Trigonal Cd3Hg5S4Se4 from first principles

Cd3Hg5S4Se4 was derived from Cd3Zn5S4Se4 (P3m1; itself made from ZnS by substitution) by replacing Zn by Hg.

r2SCAN: meta-GGA DFT (our DFT code), gave the structure
HSE06: hybrid DFT (VASP), at the r2SCAN geometry
PBEsol: plane-wave DFT (our DFT code), relaxed for itself
MACE-MPA-0: machine-learned potential, relaxed for itself

Computing times, on virtual CPUs of a shared Intel Xeon server
Method | k-points | One run
r2SCAN (our DFT code) | 7×7×1 | 2.2 min on 2 CPUs
r2SCAN (VASP) | 7×7×1 | not given
PBEsol (our DFT code) | 7×7×1 | 1.9 min on 1 CPU
HSE06 (VASP) | 4×4×1 | not given
r2SCAN0 (our DFT code) | 4×4×1 | 2.2 min on 4 CPUs
MACE-MPA-0 | n/a | under 1 s on 1 CPU
One run is the wall time to compute the 16-atom cell from scratch, at fixed geometry with those k-points, plus any analysis of its bands, orbitals and charges, which differs between methods.

Spin-orbit coupling is left out of the properties listed below, though the crystal holds Hg. The formation energy's elemental references include the S8 molecule.

Method | Band gap (eV) | Formation energy (eV/atom) | Volume per atom (Å³) | Bulk modulus (GPa)
r2SCAN | 0.00 | −0.438 | 27.51 | n/a
HSE06 | 0.30 | n/a | n/a | n/a
PBEsol | 0.00 | −0.344 | 26.80 | n/a
MACE-MPA-0 | n/a | −0.340 | 28.76 | 43

It has no band gap in r2SCAN. r2SCAN0 typically makes a semiconductor's gap 0.7 eV too wide. The hybrid r2SCAN0 in our DFT code disagrees on the band gap, giving 1.03 eV.

At 0 K, MACE-MPA-0 finds no imaginary vibration in a supercell of 64 atoms.

The crystal is trigonal (P3m1). Its primitive cell in extended XYZ format, in Å:
16
Lattice="4.2691 0 0 -2.1346 3.6972 0 0 0 27.8858" pbc="T T T"
S 2.135 1.232 27.046
S 0 2.465 6.109
S 2.135 1.232 9.478
S 2.135 1.232 20.149
Hg 0 0 27.843
Hg 2.135 1.232 6.895
Hg 0 2.465 10.26
Hg 0 0 13.929
Hg 2.135 1.232 17.586
Se 0 0 16.593
Se 0 2.465 23.568
Se 0 2.465 12.948
Se 0 0 2.635
Cd 0 2.465 20.909
Cd 0 2.465 3.56
Cd 2.135 1.232 24.504